Relaxed structures: Hf2Se3Te

One point defect at a time was put into Hf2Se3Te: Se vacancy (site 2 of 3); Se vacancy (site 3 of 3); Se-on-Te antisite. The perfect cell has 24 atoms. Its lattice was held, and the atoms relaxed.

A neutral Se vacancy (site 2 of 3) in Hf2Se3Te (P3m1), 24-atom cell, relaxed in PBE+D3(BJ) (VASP):
{"group": "P3m1", "cell": {"a": 7.481, "c": 12.5}, "sites": [["Hf", "1c", "2/3", "1/3", 0.012], ["Hf", "1c", "2/3", "1/3", 0.4948], ["Hf", "3d", 0.1663, 0.3325, 0.0116], ["Hf", "3d", 0.1667, 0.3333, 0.4969], ["Se", "1a", 0, 0, 0.6233], ["Se", "1b", "1/3", "2/3", 0.3712], ["Se", "3d", 0.0023, 0.5012, 0.1354], ["Se", "3d", 0.3317, 0.1659, 0.3701], ["Se", "3d", 0.5006, 0.0012, 0.623], ["Te", "1b", "1/3", "2/3", 0.8644], ["Te", "3d", 0.332, 0.166, 0.8622]]}

A neutral Se vacancy (site 3 of 3) in Hf2Se3Te (P3m1), 24-atom cell, relaxed in PBE+D3(BJ) (VASP):
{"group": "P3m1", "cell": {"a": 7.481, "c": 12.5}, "sites": [["Hf", "1b", "1/3", "2/3", 0.0155], ["Hf", "1b", "1/3", "2/3", 0.4948], ["Hf", "3d", 0.3331, 0.1666, 0.0137], ["Hf", "3d", 0.336, 0.168, 0.4973], ["Se", "1c", "2/3", "1/3", 0.1359], ["Se", "1c", "2/3", "1/3", 0.6222], ["Se", "3d", 0.1659, 0.3318, 0.137], ["Se", "3d", 0.166, 0.332, 0.6204], ["Se", "3d", 0.5011, 0.0022, 0.3694], ["Te", "1a", 0, 0, 0.8619], ["Te", "3d", 0.0011, 0.5006, 0.8623]]}

A neutral Se-on-Te antisite in Hf2Se3Te (P3m1), 24-atom cell, relaxed in PBE+D3(BJ) (VASP):
{"group": "P3m1", "cell": {"a": 7.481, "c": 12.5}, "sites": [["Hf", "1b", "1/3", "2/3", 0.0126], ["Hf", "1b", "1/3", "2/3", 0.4966], ["Hf", "3d", 0.3291, 0.1645, 0.0112], ["Hf", "3d", 0.3332, 0.1666, 0.4955], ["Se", "1a", 0, 0, 0.3692], ["Se", "1a", 0, 0, 0.883], ["Se", "1c", "2/3", "1/3", 0.1329], ["Se", "1c", "2/3", "1/3", 0.6214], ["Se", "3d", 0.0006, 0.5003, 0.37], ["Se", "3d", 0.1661, 0.3322, 0.6222], ["Se", "3d", 0.1673, 0.3347, 0.1354], ["Te", "3d", 0.5003, 0.0006, 0.8605]]}
